Computed properties of YScBN3 (C2/m)

YScBN3 was derived from YScAlN3 (C2/m; itself made from ScN by substitution) by replacing Al by B.

Method
VASP relaxed the cell in r2SCAN, with PBE PAW potentials (B, N, Sc_sv, Y_sv), a 520 eV cutoff, Gaussian smearing of 0.02 eV. A copy was also relaxed with PBE (VASP) and the machine-learned potential PET-MAD-S 1.6.

Computing times, on virtual CPUs of a shared server
Method | k-points | One run
r2SCAN (VASP) | 8×8×3 | 4.2 min on 4 CPUs
PBE (VASP) | 8×8×3 | 2.7 min on 2 CPUs
MS2 (VASP) | 8×8×3 | 13 min on 2 CPUs
PET-MAD-S 1.6 | n/a | 2.2 s on 1 CPU
One run is the wall time to compute the 12-atom cell from scratch, at fixed geometry with those k-points, plus any analysis of its bands, orbitals and charges, which differs between methods.

An atom moved by 1.3 Å as the cell relaxed, so its bonds may not be those that it was built with. The cell's proportions changed by 84% as it relaxed. A machine-learned potential finds that this structure, once disturbed, distorts and gains at least 139 meV per atom. In r2SCAN, the valence edge lies off the points of symmetry and was only roughly located, which at times puts the hole mass 10% or more off.

Structure
{"space_group": "C2/m (No. 12)", "abc_angstrom": [11.747, 3.319, 8.787], "angles": [90, 129.83, 90], "sites": [["N", "4i", 0.7126, 0, 0.1013], ["N", "2a", 0, 0, 0], ["N", "4i", 0.6156, 0, 0.3032], ["N", "2c", 0, 0, 0.5], ["B", "4i", 0.6068, 0, 0.1322], ["Sc", "4i", 0.0812, 0, 0.8479], ["Y", "4i", 0.3189, 0, 0.3929]]}

Stability
At 0 K, PET-MAD-S 1.6 finds it unstable, with imaginary vibration at the zone centre (down to 833i cm⁻¹).

Properties
Property | r2SCAN | PBE | PET-MAD-S 1.6
Band gap (eV) | 0.69 | 0.39 | n/a
Formation energy (eV/atom) | −1.438 | −1.202 | −1.446
Volume per atom (Å³) | 10.96 | 11.05 | 10.80
Harmonic-mean hole mass (m_e) | 1.17 | 1.22 | n/a

In r2SCAN the gap is indirect; the valence edge is mainly N p; the conduction edge is mainly B p and Y d.